Monoclinic Ti3TaNb2N6 from first principles

The starting structure is that of NbN (P6_3/mmc), with 1/2 of the Nb replaced by Ti and 1/6 of the Nb replaced by Ta in one ordered arrangement.

PBE: plane-wave DFT (VASP), gave the structure
PET-OMat-S: machine-learned potential, relaxed for itself

Computing times, on virtual CPUs of a shared server
Method | k-points | One run
PBE (VASP) | 11×11×5 | 2.9 min on 8 CPUs
TPSS (VASP) | 11×11×5 | 7.1 min on 8 CPUs
PET-OMat-S | n/a | under 1 s on 1 CPU
One run is the wall time to compute the 12-atom cell from scratch, at fixed geometry with those k-points, plus any analysis of its bands, orbitals and charges, which differs between methods.

The density of states is a broadened average over interpolated bands, and can be 20% or more from the value at the Fermi level itself.

Formation energy (eV/atom): PBE gives −1.387, PET-OMat-S gives −1.397
Volume per atom (Å³): PBE gives 10.19, PET-OMat-S gives 10.25
Bulk modulus (GPa): PET-OMat-S gives 284
Density of states within 0.4 eV of E_F (states/eV per atom): PBE gives 0.41

It has no band gap in PBE, and the states at the Fermi level are mainly Ti d and Nb d.

At 0 K, PET-OMat-S finds no imaginary vibration in a supercell of 24 atoms.

{"space_group": "Cm (No. 8)", "abc_angstrom": [11.867, 2.964, 7.432], "angles": [90, 110.64, 90], "sites": [["N", "2a", 0.8348, 0, 0.165], ["N", "2a", 0.9984, 0, 0.0007], ["N", "2a", 0.4997, 0, 0.4999], ["N", "2a", 0.6667, 0, 0.3343], ["N", "2a", 0.1666, 0, 0.8343], ["N", "2a", 0.3338, 0, 0.6658], ["Ti", "2a", 0.0272, 0, 0.3072], ["Ti", "2a", 0.9711, 0, 0.6954], ["Ti", "2a", 0.3632, 0, 0.9692], ["Nb", "2a", 0.6927, 0, 0.6388], ["Nb", "2a", 0.6372, 0, 0.028], ["Ta", "2a", 0.3086, 0, 0.3614]]}